Relaxed structures: TaNb2AsO10

Hydrostatic pressure was applied to TaNb2AsO10. The atoms and the lattice relaxed at each pressure.

TaNb2AsO10 (Pm), at 4 GPa, relaxed in r2SCAN (VASP):
{"group": "Pm", "cell": {"a": 3.863, "b": 3.738, "c": 12.597, "beta": 90.03}, "sites": [["As", "1b", 0.0898, 0.5, 0.6477], ["Nb", "1a", 0.9308, 0, 0.846], ["Nb", "1b", 0.0449, 0.5, 0.3653], ["O", "1a", 0.0099, 0, 0.6766], ["O", "1a", 0.4711, 0, 0.8496], ["O", "1a", 0.4826, 0, 0.1468], ["O", "1a", 0.9856, 0, 0.9949], ["O", "1a", 0.9952, 0, 0.3201], ["O", "1b", 0.0016, 0.5, 0.5131], ["O", "1b", 0.5092, 0.5, 0.3577], ["O", "1b", 0.5214, 0.5, 0.6504], ["O", "1b", 0.9957, 0.5, 0.1889], ["O", "1b", 0.9964, 0.5, 0.7963], ["Ta", "1a", 0.9658, 0, 0.1465]]}

TaNb2AsO10 (Pm), at 4 GPa, relaxed in PBEsol (VASP):
{"group": "Pm", "cell": {"a": 3.836, "b": 3.742, "c": 12.636, "beta": 90.05}, "sites": [["As", "1b", 0.0768, 0.5, 0.6481], ["Nb", "1a", 0.9405, 0, 0.8482], ["Nb", "1b", 0.0343, 0.5, 0.3648], ["O", "1a", 0.0053, 0, 0.6785], ["O", "1a", 0.4733, 0, 0.85], ["O", "1a", 0.487, 0, 0.1461], ["O", "1a", 0.9875, 0, 0.9961], ["O", "1a", 0.9946, 0, 0.3196], ["O", "1b", 0.001, 0.5, 0.5115], ["O", "1b", 0.507, 0.5, 0.3552], ["O", "1b", 0.5203, 0.5, 0.6456], ["O", "1b", 0.9963, 0.5, 0.1896], ["O", "1b", 0.9964, 0.5, 0.7987], ["Ta", "1a", 0.9796, 0, 0.1479]]}

TaNb2AsO10 (Pm), at 8 GPa, relaxed in r2SCAN (VASP):
{"group": "Pm", "cell": {"a": 3.83, "b": 3.711, "c": 12.548, "beta": 90.09}, "sites": [["As", "1b", 0.0863, 0.5, 0.6481], ["Nb", "1a", 0.9315, 0, 0.8462], ["Nb", "1b", 0.0408, 0.5, 0.3658], ["O", "1a", 0.0093, 0, 0.6761], ["O", "1a", 0.468, 0, 0.8499], ["O", "1a", 0.4833, 0, 0.146], ["O", "1a", 0.9852, 0, 0.9948], ["O", "1a", 0.9947, 0, 0.32], ["O", "1b", 0.0021, 0.5, 0.5133], ["O", "1b", 0.5104, 0.5, 0.3567], ["O", "1b", 0.523, 0.5, 0.6509], ["O", "1b", 0.9961, 0.5, 0.1894], ["O", "1b", 0.9974, 0.5, 0.7965], ["Ta", "1a", 0.9719, 0, 0.1464]]}

TaNb2AsO10 (Pm), at 8 GPa, relaxed in PBEsol (VASP):
{"group": "Pm", "cell": {"a": 3.807, "b": 3.714, "c": 12.583, "beta": 90.11}, "sites": [["As", "1b", 0.0737, 0.5, 0.6486], ["Nb", "1a", 0.9415, 0, 0.8485], ["Nb", "1b", 0.0301, 0.5, 0.3654], ["O", "1a", 0.0047, 0, 0.6781], ["O", "1a", 0.471, 0, 0.85], ["O", "1a", 0.4881, 0, 0.1446], ["O", "1a", 0.9875, 0, 0.9961], ["O", "1a", 0.9943, 0, 0.3197], ["O", "1b", 0.0019, 0.5, 0.5119], ["O", "1b", 0.5077, 0.5, 0.3541], ["O", "1b", 0.522, 0.5, 0.6462], ["O", "1b", 0.997, 0.5, 0.1902], ["O", "1b", 0.9972, 0.5, 0.7988], ["Ta", "1a", 0.9834, 0, 0.148]]}

TaNb2AsO10 (Pm), at 12 GPa, relaxed in r2SCAN (VASP):
{"group": "Pm", "cell": {"a": 3.804, "b": 3.685, "c": 12.5, "beta": 90.15}, "sites": [["As", "1b", 0.0839, 0.5, 0.6485], ["Nb", "1a", 0.9316, 0, 0.8464], ["Nb", "1b", 0.0374, 0.5, 0.3662], ["O", "1a", 0.0093, 0, 0.6757], ["O", "1a", 0.4653, 0, 0.8502], ["O", "1a", 0.484, 0, 0.1448], ["O", "1a", 0.9849, 0, 0.9947], ["O", "1a", 0.9942, 0, 0.32], ["O", "1b", 0.0028, 0.5, 0.5136], ["O", "1b", 0.5111, 0.5, 0.3556], ["O", "1b", 0.5248, 0.5, 0.6512], ["O", "1b", 0.9967, 0.5, 0.1898], ["O", "1b", 0.9985, 0.5, 0.7967], ["Ta", "1a", 0.9756, 0, 0.1464]]}

TaNb2AsO10 (Pm), at 12 GPa, relaxed in PBEsol (VASP):
{"group": "Pm", "cell": {"a": 3.776, "b": 3.688, "c": 12.543, "beta": 90.16}, "sites": [["As", "1b", 0.0678, 0.5, 0.6496], ["Nb", "1a", 0.9456, 0, 0.8495], ["Nb", "1b", 0.0236, 0.5, 0.3666], ["O", "1a", 0.0035, 0, 0.678], ["O", "1a", 0.471, 0, 0.849], ["O", "1a", 0.4898, 0, 0.1405], ["O", "1a", 0.9883, 0, 0.9965], ["O", "1a", 0.9944, 0, 0.3199], ["O", "1b", 0.003, 0.5, 0.5125], ["O", "1b", 0.5071, 0.5, 0.3526], ["O", "1b", 0.5223, 0.5, 0.6459], ["O", "1b", 0.9979, 0.5, 0.1912], ["O", "1b", 0.9988, 0.5, 0.7994], ["Ta", "1a", 0.9868, 0, 0.1487]]}

TaNb2AsO10 (Pm), at 16 GPa, relaxed in r2SCAN (VASP):
{"group": "Pm", "cell": {"a": 3.788, "b": 3.662, "c": 12.427, "beta": 90.63}, "sites": [["As", "1b", 0.0873, 0.5, 0.6488], ["Nb", "1a", 0.935, 0, 0.8464], ["Nb", "1b", 0.9572, 0.5, 0.3665], ["O", "1a", 0.0018, 0, 0.3201], ["O", "1a", 0.0129, 0, 0.6751], ["O", "1a", 0.4681, 0, 0.8505], ["O", "1a", 0.5084, 0, 0.1435], ["O", "1a", 0.9946, 0, 0.9946], ["O", "1b", 0.0032, 0.5, 0.5138], ["O", "1b", 0.0053, 0.5, 0.7969], ["O", "1b", 0.483, 0.5, 0.355], ["O", "1b", 0.5297, 0.5, 0.6516], ["O", "1b", 0.9941, 0.5, 0.1905], ["Ta", "1a", 0.0195, 0, 0.1466]]}

TaNb2AsO10 (Pm), at 16 GPa, relaxed in PBEsol (VASP):
{"group": "Pm", "cell": {"a": 3.749, "b": 3.664, "c": 12.5, "beta": 90.45}, "sites": [["As", "1b", 0.0631, 0.5, 0.6506], ["Nb", "1a", 0.9536, 0, 0.8506], ["Nb", "1b", 0.9772, 0.5, 0.3678], ["O", "1a", 0.0033, 0, 0.3203], ["O", "1a", 0.0037, 0, 0.6778], ["O", "1a", 0.4756, 0, 0.8471], ["O", "1a", 0.5033, 0, 0.1371], ["O", "1a", 0.996, 0, 0.9969], ["O", "1b", 0.0033, 0.5, 0.5132], ["O", "1b", 0.0034, 0.5, 0.8], ["O", "1b", 0.4909, 0.5, 0.3511], ["O", "1b", 0.5232, 0.5, 0.6457], ["O", "1b", 0.9956, 0.5, 0.1923], ["Ta", "1a", 0.0077, 0, 0.1496]]}
